Ni3Cd4 (I4/mmm)

This crystal was modelled from Pd3Au4 (Immm) by replacing Au by Cd, then replacing Pd by Ni.

We optimised the atoms and lattice with plane-wave r2SCAN in VASP, keeping the symmetry. For comparison we relaxed it with PBEsol (VASP), the machine-learned potential PET-OMat-S and SOGGA (VASP).

Computing times, on virtual CPUs of a shared AMD EPYC server
Method | k-points | One run
r2SCAN (VASP) | 12×12×12 | 4.1 min on 12 CPUs
PBEsol (VASP) | 12×12×12 | 2.3 min on 8 CPUs
SOGGA (VASP) | 12×12×12 | 2.3 min on 4 CPUs
PET-OMat-S | n/a | under 1 s on 1 CPU
One run is the wall time to compute the 7-atom cell from scratch, at fixed geometry with those k-points, plus any analysis of its bands, orbitals and charges, which differs between methods.

The cell's proportions changed by 35% as it relaxed. The properties listed below are for a state with no moment on Ni. SOGGA is a GGA for solids, which keeps the gradient expansion to second order. The density of states is a broadened average over interpolated bands, and can be 20% or more from the value at the Fermi level itself.

The crystal is tetragonal (I4/mmm). Its primitive cell in JSON:
{"lattice_angstrom": [[-3.0062, 0.0, 0.0], [0.0, 3.0062, 0.0], [1.5031, -1.5031, -12.1351]], "species": ["Ni", "Ni", "Ni", "Cd", "Cd", "Cd", "Cd"], "fractional": [[0.0, 0.0, 0.0], [0.8654, 0.8654, 0.7308], [0.1346, 0.1346, 0.2692], [0.7021, 0.7021, 0.4042], [0.2979, 0.2979, 0.5958], [0.5672, 0.5672, 0.1345], [0.4328, 0.4328, 0.8655]]}

Property | Method and value
Formation energy (eV/atom) | r2SCAN gives 0.068, PBEsol gives 0.033, PET-OMat-S gives 0.050, SOGGA gives 0.031
Volume per atom (Å³) | r2SCAN gives 15.67, PBEsol gives 15.32, PET-OMat-S gives 16.15, SOGGA gives 15.12
Bulk modulus (GPa) | PET-OMat-S gives 91
Density of states within 0.4 eV of E_F (states/eV per atom) | r2SCAN gives 0.49, PBEsol gives 0.52, SOGGA gives 0.51

It has no band gap in r2SCAN, and the states at the Fermi level are mainly Ni d.

At 0 K, PET-OMat-S finds it unstable, with imaginary vibration in a supercell of 28 atoms (down to 38i cm⁻¹). In r2SCAN it is unstable against its elements.